Relaxed structures: LiAgSO4

In LiAgSO4, one Ag atom in 5 was replaced by Mn, Au or Hg. All runs used one cell of 35 atoms, in which the atoms and the lattice relaxed.

Mn substituting for Ag in LiAgSO4 (I-4), 1 in 5, spin-polarized, relaxed in r2SCAN (VASP):
{"group": "I-4", "cell": {"a": 11.307, "c": 7.523}, "sites": [["Ag", "8g", 0.0967, 0.3002, 0.003], ["Li", "2a", 0, 0, 0], ["Li", "8g", 0.0992, 0.3073, 0.5142], ["Mn", "2b", 0, 0, 0.5], ["O", "8g", 0.0038, 0.8262, 0.607], ["O", "8g", 0.0069, 0.6072, 0.3628], ["O", "8g", 0.0845, 0.6962, 0.8334], ["O", "8g", 0.089, 0.1095, 0.1483], ["O", "8g", 0.2042, 0.2162, 0.3673], ["S", "2c", 0, 0.5, 0.25], ["S", "8g", 0.1054, 0.8066, 0.7337]]}

Mn substituting for Ag in LiAgSO4 (I-4), 1 in 5, spin-polarized, relaxed in PBEsol (VASP):
{"group": "I-4", "cell": {"a": 11.28, "c": 7.516}, "sites": [["Ag", "8g", 0.0975, 0.6999, 0.0015], ["Li", "2a", 0, 0, 0], ["Li", "8g", 0.0985, 0.6935, 0.5132], ["Mn", "2b", 0, 0, 0.5], ["O", "8g", 0.0025, 0.1722, 0.61], ["O", "8g", 0.0116, 0.392, 0.3633], ["O", "8g", 0.0817, 0.305, 0.8367], ["O", "8g", 0.0891, 0.8865, 0.1448], ["O", "8g", 0.208, 0.7837, 0.3672], ["S", "2c", 0, 0.5, 0.25], ["S", "8g", 0.1051, 0.194, 0.7359]]}

Au substituting for Ag in LiAgSO4 (I-4), 1 in 5, relaxed in r2SCAN (VASP):
{"group": "C2", "cell": {"a": 16.099, "b": 7.325, "c": 11.51, "beta": 134.33}, "sites": [["Ag", "4c", 0.0915, 0.9873, 0.899], ["Ag", "4c", 0.203, 0.5029, 0.3014], ["Au", "2b", 0, 0.4129, 0.5], ["Li", "2b", 0, 0.9914, 0.5], ["Li", "4c", 0.0959, 0.5115, 0.8989], ["Li", "4c", 0.2088, 0.0087, 0.3017], ["O", "4c", 0.013, 0.3702, 0.1175], ["O", "4c", 0.0157, 0.6662, 0.7134], ["O", "4c", 0.1052, 0.8634, 0.2909], ["O", "4c", 0.1053, 0.1403, 0.0913], ["O", "4c", 0.1114, 0.8782, 0.508], ["O", "4c", 0.1145, 0.1023, 0.7291], ["O", "4c", 0.1778, 0.379, 0.6918], ["O", "4c", 0.1806, 0.6699, 0.0947], ["O", "4c", 0.194, 0.6215, 0.4879], ["O", "4c", 0.2044, 0.3471, 0.9268], ["S", "2a", 0, 0.2553, 0], ["S", "4c", 0.0981, 0.756, 0.3931], ["S", "4c", 0.2034, 0.2465, 0.8158]]}

Au substituting for Ag in LiAgSO4 (I-4), 1 in 5, relaxed in PBEsol (VASP):
{"group": "C2", "cell": {"a": 16.033, "b": 7.387, "c": 11.464, "beta": 134.33}, "sites": [["Ag", "4c", 0.0993, 0.9973, 0.3021], ["Ag", "4c", 0.192, 0.5102, 0.0998], ["Au", "2b", 0, 0.5916, 0.5], ["Li", "2b", 0, 0.0054, 0.5], ["Li", "4c", 0.0945, 0.4866, 0.3028], ["Li", "4c", 0.1981, 0.9886, 0.1025], ["O", "4c", 0.0103, 0.6232, 0.6873], ["O", "4c", 0.0168, 0.3581, 0.9104], ["O", "4c", 0.0822, 0.8335, 0.902], ["O", "4c", 0.1004, 0.1232, 0.4865], ["O", "4c", 0.1053, 0.1292, 0.121], ["O", "4c", 0.1184, 0.8935, 0.7307], ["O", "4c", 0.1866, 0.6285, 0.2868], ["O", "4c", 0.1949, 0.3351, 0.71], ["O", "4c", 0.2117, 0.3711, 0.514], ["O", "4c", 0.2205, 0.6479, 0.9302], ["S", "2a", 0, 0.2436, 0], ["S", "4c", 0.1112, 0.7528, 0.8153], ["S", "4c", 0.2049, 0.2409, 0.6066]]}

Hg substituting for Ag in LiAgSO4 (I-4), 1 in 5, spin-polarized, relaxed in r2SCAN (VASP):
{"group": "I-4", "cell": {"a": 11.462, "c": 7.517}, "sites": [["Ag", "8g", 0.1011, 0.6997, 0.9998], ["Hg", "2b", 0, 0, 0.5], ["Li", "2a", 0, 0, 0], ["Li", "8g", 0.0992, 0.703, 0.4915], ["O", "8g", 0.0108, 0.7999, 0.6559], ["O", "8g", 0.012, 0.3943, 0.3617], ["O", "8g", 0.0941, 0.3068, 0.8782], ["O", "8g", 0.0954, 0.8904, 0.1342], ["O", "8g", 0.2011, 0.2126, 0.6405], ["S", "2c", 0, 0.5, 0.25], ["S", "8g", 0.0988, 0.204, 0.7603]]}

Hg substituting for Ag in LiAgSO4 (I-4), 1 in 5, spin-polarized, relaxed in PBEsol (VASP):
{"group": "I-4", "cell": {"a": 11.419, "c": 7.551}, "sites": [["Ag", "8g", 0.1011, 0.2998, 0.0008], ["Hg", "2b", 0, 0, 0.5], ["Li", "2a", 0, 0, 0], ["Li", "8g", 0.0994, 0.2973, 0.4908], ["O", "8g", 0.0121, 0.1976, 0.6554], ["O", "8g", 0.0153, 0.6065, 0.3618], ["O", "8g", 0.0907, 0.6923, 0.8791], ["O", "8g", 0.0945, 0.1125, 0.1352], ["O", "8g", 0.2019, 0.7836, 0.6406], ["S", "2c", 0, 0.5, 0.25], ["S", "8g", 0.0986, 0.7957, 0.7601]]}
